Relaxed structures: Mg2Zn6S7Se

In Mg2Zn6S7Se, one S atom in 14 (site 1 of 7) was replaced by P or As. All runs used one cell of 32 atoms, in which the atoms and the lattice relaxed.

Mg2Zn6S7Se (Pm), relaxed in r2SCAN:
{"group": "Pm", "cell": {"a": 6.733, "b": 3.874, "c": 12.705, "beta": 90.23}, "sites": [["Mg", "1a", 0.6654, 0, 0.26], ["Mg", "1b", 0.4871, 0.5, 0.9904], ["S", "1a", 0.0049, 0, 0.8107], ["S", "1a", 0.0095, 0, 0.3173], ["S", "1a", 0.3316, 0, 0.562], ["S", "1b", 0.1586, 0.5, 0.0658], ["S", "1b", 0.4875, 0.5, 0.3218], ["S", "1b", 0.5012, 0.5, 0.8], ["S", "1b", 0.8343, 0.5, 0.5618], ["Se", "1a", 0.675, 0, 0.0618], ["Zn", "1a", 0.0016, 0, 0.5015], ["Zn", "1a", 0.0102, 0, 0.9967], ["Zn", "1a", 0.3325, 0, 0.7446], ["Zn", "1b", 0.1648, 0.5, 0.2529], ["Zn", "1b", 0.4976, 0.5, 0.5052], ["Zn", "1b", 0.8382, 0.5, 0.7477]]}

Mg2Zn6S7Se (Pm), relaxed in PBEsol:
{"group": "Pm", "cell": {"a": 6.7, "b": 3.85, "c": 12.643, "beta": 90.32}, "sites": [["Mg", "1a", 0.4858, 0, 0.9897], ["Mg", "1b", 0.665, 0.5, 0.2604], ["S", "1a", 0.1573, 0, 0.0665], ["S", "1a", 0.4855, 0, 0.3226], ["S", "1a", 0.5023, 0, 0.7987], ["S", "1a", 0.8342, 0, 0.5617], ["S", "1b", 0.0059, 0.5, 0.8106], ["S", "1b", 0.0102, 0.5, 0.3177], ["S", "1b", 0.3312, 0.5, 0.562], ["Se", "1b", 0.6764, 0.5, 0.0615], ["Zn", "1a", 0.1639, 0, 0.253], ["Zn", "1a", 0.4974, 0, 0.5057], ["Zn", "1a", 0.8393, 0, 0.7476], ["Zn", "1b", 0.0014, 0.5, 0.5017], ["Zn", "1b", 0.0112, 0.5, 0.9963], ["Zn", "1b", 0.3328, 0.5, 0.7444]]}

Mg2Zn6S7Se (Pm), relaxed in r2SCAN+D3(BJ)-ATM:
{"group": "Pm", "cell": {"a": 6.706, "b": 3.858, "c": 12.658, "beta": 90.25}, "sites": [["Mg", "1a", 0.4869, 0, 0.9903], ["Mg", "1b", 0.6653, 0.5, 0.26], ["S", "1a", 0.1585, 0, 0.0659], ["S", "1a", 0.4874, 0, 0.3218], ["S", "1a", 0.5014, 0, 0.8], ["S", "1a", 0.8344, 0, 0.5618], ["S", "1b", 0.005, 0.5, 0.8107], ["S", "1b", 0.0094, 0.5, 0.3172], ["S", "1b", 0.3315, 0.5, 0.562], ["Se", "1b", 0.6749, 0.5, 0.0618], ["Zn", "1a", 0.1647, 0, 0.2528], ["Zn", "1a", 0.4977, 0, 0.5053], ["Zn", "1a", 0.8384, 0, 0.7477], ["Zn", "1b", 0.0015, 0.5, 0.5015], ["Zn", "1b", 0.0103, 0.5, 0.9966], ["Zn", "1b", 0.3325, 0.5, 0.7446]]}

P substituting for S (site 1 of 7) in Mg2Zn6S7Se (Pm), 1 in 14, spin-polarized, relaxed in r2SCAN:
32
Lattice="0 -7.7594 0 6.6743 -3.8797 -0.0174 -0.0323 3.8797 12.8206" pbc="T T T"
Zn 6.551 -7.772 0.051
Mg 3.434 -5.82 0.119
Zn 6.551 -3.867 0.051
Mg 3.402 -1.94 0.208
S 6.644 -7.746 2.418
S 6.644 -3.893 2.418
S 3.328 -5.82 2.54
S 3.32 -1.94 2.603
Zn 1.065 -5.82 3.227
Zn 4.451 -7.751 3.282
Zn 4.451 -3.888 3.282
Zn 1.061 -1.94 3.277
S 4.435 -7.759 5.599
S 1.082 -5.82 5.584
S 4.435 -3.88 5.599
S 1.08 -1.94 5.628
Zn 3.328 -5.82 6.329
Zn 3.336 -1.94 6.346
Zn 6.649 -7.77 6.369
Zn 6.649 -3.87 6.369
S 6.601 -7.768 8.699
S 3.406 -5.82 8.651
S 6.601 -3.871 8.699
S 3.403 -1.94 8.684
Mg 2.224 -3.889 9.468
Zn 5.577 -1.94 9.546
Mg 2.224 0.009 9.468
Zn 5.57 -5.82 9.571
P 5.629 -5.82 11.903
S 5.602 -1.94 11.947
Se 2.134 -3.885 12.013
Se 2.134 0.005 12.013

P substituting for S (site 1 of 7) in Mg2Zn6S7Se (Pm), 1 in 14, spin-polarized, relaxed in PBEsol:
32
Lattice="0 -7.7104 0 6.635 -3.8552 -0.0229 -0.0427 3.8552 12.7662" pbc="T T T"
Zn 6.502 -7.72 0.055
Mg 3.419 -5.783 0.123
Zn 6.502 -3.846 0.055
Mg 3.406 -1.928 0.213
S 6.595 -7.696 2.404
S 6.595 -3.87 2.404
S 3.298 -5.783 2.541
S 3.291 -1.928 2.605
Zn 1.048 -5.783 3.213
Zn 4.418 -7.702 3.267
Zn 4.418 -3.864 3.267
Zn 1.045 -1.928 3.266
S 4.405 -7.71 5.572
S 1.07 -5.783 5.557
S 4.405 -3.855 5.572
S 1.069 -1.928 5.604
Zn 6.606 -7.721 6.334
Zn 3.304 -5.783 6.293
Zn 6.606 -3.844 6.334
Zn 3.312 -1.928 6.312
S 3.393 -5.783 8.599
S 3.389 -1.928 8.633
S 6.55 -7.719 8.65
S 6.55 -3.847 8.65
Mg 2.208 -3.865 9.425
Mg 2.208 0.009 9.425
Zn 5.538 -5.783 9.515
Zn 5.543 -1.928 9.501
P 5.603 -5.783 11.835
S 5.566 -1.928 11.882
Se 2.098 -3.865 11.964
Se 2.098 0.009 11.964

P substituting for S (site 1 of 7) in Mg2Zn6S7Se (Pm), 1 in 14, spin-polarized, relaxed in r2SCAN+D3(BJ)-ATM:
32
Lattice="0 -7.7274 0 6.6457 -3.8637 -0.0177 -0.0329 3.8637 12.7756" pbc="T T T"
Zn 6.522 -7.74 0.052
Mg 3.419 -5.796 0.119
Zn 6.522 -3.851 0.052
Mg 3.391 -1.932 0.209
S 6.615 -7.713 2.409
S 6.615 -3.878 2.409
S 3.312 -5.796 2.531
S 3.305 -1.932 2.594
Zn 1.059 -5.796 3.214
Zn 4.431 -7.719 3.27
Zn 4.431 -3.872 3.27
Zn 1.055 -1.932 3.267
S 4.416 -7.727 5.579
S 1.077 -5.796 5.562
S 4.416 -3.864 5.579
S 1.075 -1.932 5.608
Zn 6.62 -7.738 6.346
Zn 3.313 -5.796 6.305
Zn 6.62 -3.853 6.346
Zn 3.321 -1.932 6.324
S 3.391 -5.796 8.619
S 6.573 -7.736 8.668
S 6.573 -3.855 8.668
S 3.389 -1.932 8.653
Mg 2.215 -3.873 9.436
Mg 2.215 0.009 9.436
Zn 5.547 -5.796 9.535
Zn 5.553 -1.932 9.515
P 5.604 -5.796 11.858
S 5.577 -1.932 11.903
Se 2.124 -3.87 11.971
Se 2.124 0.007 11.971

As substituting for S (site 1 of 7) in Mg2Zn6S7Se (Pm), 1 in 14, spin-polarized, relaxed in r2SCAN:
32
Lattice="0 -7.7904 0 6.6705 -3.8952 -0.0161 -0.0296 3.8952 12.866" pbc="T T T"
Zn 6.564 -7.753 0.084
Mg 3.432 -5.843 0.119
Zn 6.564 -3.933 0.084
Mg 3.341 -1.948 0.248
S 6.648 -7.768 2.446
S 6.648 -3.917 2.446
S 3.333 -5.843 2.547
S 3.319 -1.948 2.638
Zn 1.068 -5.843 3.231
Zn 4.449 -7.779 3.3
Zn 4.449 -3.907 3.3
Zn 1.062 -1.948 3.32
S 4.429 -7.791 5.62
S 1.078 -5.843 5.587
S 4.429 -3.895 5.62
S 1.078 -1.948 5.665
Zn 3.32 -5.843 6.338
Zn 6.647 -7.808 6.384
Zn 6.647 -3.877 6.384
Zn 3.337 -1.948 6.376
S 6.607 -7.811 8.713
S 3.392 -5.843 8.659
S 6.607 -3.875 8.713
S 3.404 -1.948 8.719
Zn 5.573 -5.843 9.517
Mg 2.231 -3.906 9.503
Mg 2.231 0.011 9.503
Zn 5.58 -1.948 9.579
As 5.618 -5.843 11.931
S 5.6 -1.948 11.986
Se 2.142 -3.898 12.055
Se 2.142 0.003 12.055

As substituting for S (site 1 of 7) in Mg2Zn6S7Se (Pm), 1 in 14, spin-polarized, relaxed in PBEsol:
32
Lattice="0 -7.7471 0 6.6253 -3.8736 -0.0217 -0.0404 3.8736 12.8147" pbc="T T T"
Zn 6.506 -7.705 0.089
Mg 3.414 -5.81 0.125
Zn 6.506 -3.916 0.089
Mg 3.338 -1.937 0.256
S 6.595 -7.724 2.433
S 6.595 -3.897 2.433
S 3.302 -5.81 2.548
S 3.288 -1.937 2.644
Zn 1.05 -5.81 3.217
Zn 4.412 -7.735 3.287
Zn 4.412 -3.885 3.287
Zn 1.044 -1.937 3.31
S 4.393 -7.748 5.594
S 1.063 -5.81 5.56
S 4.393 -3.873 5.594
S 1.063 -1.937 5.643
Zn 3.291 -5.81 6.302
Zn 3.31 -1.937 6.343
Zn 6.597 -7.766 6.35
Zn 6.597 -3.855 6.35
S 3.374 -5.81 8.608
S 6.552 -7.768 8.666
S 6.552 -3.852 8.666
S 3.387 -1.937 8.669
Zn 5.537 -5.81 9.457
Mg 2.215 -3.884 9.463
Zn 5.542 -1.937 9.536
Mg 2.215 0.011 9.463
As 5.589 -5.81 11.864
S 5.559 -1.937 11.922
Se 2.104 -3.878 12.008
Se 2.104 0.005 12.008

As substituting for S (site 1 of 7) in Mg2Zn6S7Se (Pm), 1 in 14, spin-polarized, relaxed in r2SCAN+D3(BJ)-ATM:
32
Lattice="0 -7.7475 0 6.65 -3.8738 -0.0156 -0.0287 3.8738 12.821" pbc="T T T"
Zn 6.549 -7.712 0.087
Mg 3.422 -5.811 0.12
Zn 6.549 -3.91 0.087
Mg 3.335 -1.937 0.247
S 6.627 -7.725 2.438
S 6.627 -3.896 2.438
S 3.322 -5.811 2.538
S 3.307 -1.937 2.629
Zn 1.065 -5.811 3.219
Zn 4.436 -7.737 3.288
Zn 4.436 -3.885 3.288
Zn 1.06 -1.937 3.31
S 4.419 -7.748 5.601
S 1.077 -5.811 5.566
S 4.419 -3.873 5.601
S 1.078 -1.937 5.646
Zn 3.31 -5.811 6.314
Zn 6.628 -7.766 6.362
Zn 6.628 -3.856 6.362
Zn 3.329 -1.937 6.355
S 3.38 -5.811 8.627
S 6.587 -7.767 8.683
S 6.587 -3.854 8.683
S 3.394 -1.937 8.689
Zn 5.552 -5.811 9.482
Mg 2.222 -3.885 9.472
Zn 5.562 -1.937 9.548
Mg 2.222 0.011 9.472
As 5.593 -5.811 11.887
S 5.582 -1.937 11.943
Se 2.133 -3.877 12.012
Se 2.133 0.003 12.012
